Relaxed structures: Rb4PtPdC4

Biaxial strain was applied to Rb4PtPdC4 in the (0001) plane. Positive strain is tensile. The atoms and the rest of the lattice relaxed, so that the only stress is the imposed one.

Rb4PtPdC4 (P-3m1), -3% biaxial strain in the (0001) plane, relaxed in PBEsol (VASP):
{"group": "P-3m1", "cell": {"a": 5.179, "c": 10.458}, "sites": [["C", "2c", 0, 0, 0.19], ["C", "2c", 0, 0, 0.3117], ["Pd", "1a", 0, 0, 0], ["Pt", "1b", 0, 0, 0.5], ["Rb", "2d", "1/3", "2/3", 0.14], ["Rb", "2d", "1/3", "2/3", 0.6387]]}

Rb4PtPdC4 (P-3m1), -1.5% biaxial strain in the (0001) plane, relaxed in PBEsol (VASP):
{"group": "P-3m1", "cell": {"a": 5.259, "c": 10.445}, "sites": [["C", "2c", 0, 0, 0.1899], ["C", "2c", 0, 0, 0.3117], ["Pd", "1a", 0, 0, 0], ["Pt", "1b", 0, 0, 0.5], ["Rb", "2d", "1/3", "2/3", 0.1398], ["Rb", "2d", "1/3", "2/3", 0.6381]]}

Rb4PtPdC4 (P-3m1), +1.5% biaxial strain in the (0001) plane, relaxed in PBEsol (VASP):
{"group": "P-3m1", "cell": {"a": 5.42, "c": 10.424}, "sites": [["C", "2c", 0, 0, 0.1896], ["C", "2c", 0, 0, 0.3118], ["Pd", "1a", 0, 0, 0], ["Pt", "1b", 0, 0, 0.5], ["Rb", "2d", "1/3", "2/3", 0.1391], ["Rb", "2d", "1/3", "2/3", 0.6365]]}

Rb4PtPdC4 (P-3m1), +3% biaxial strain in the (0001) plane, relaxed in PBEsol (VASP):
{"group": "P-3m1", "cell": {"a": 5.5, "c": 10.415}, "sites": [["C", "2c", 0, 0, 0.1894], ["C", "2c", 0, 0, 0.3119], ["Pd", "1a", 0, 0, 0], ["Pt", "1b", 0, 0, 0.5], ["Rb", "2d", "1/3", "2/3", 0.1386], ["Rb", "2d", "1/3", "2/3", 0.6357]]}

Rb4PtPdC4 (P-3m1), +3% biaxial strain in the (0001) plane, other dimensions held, relaxed in PBEsol (VASP):
{"group": "P-3m1", "cell": {"a": 5.5, "c": 10.434}, "sites": [["C", "2c", 0, 0, 0.1896], ["C", "2c", 0, 0, 0.3118], ["Pd", "1a", 0, 0, 0], ["Pt", "1b", 0, 0, 0.5], ["Rb", "2d", "1/3", "2/3", 0.1384], ["Rb", "2d", "1/3", "2/3", 0.6354]]}
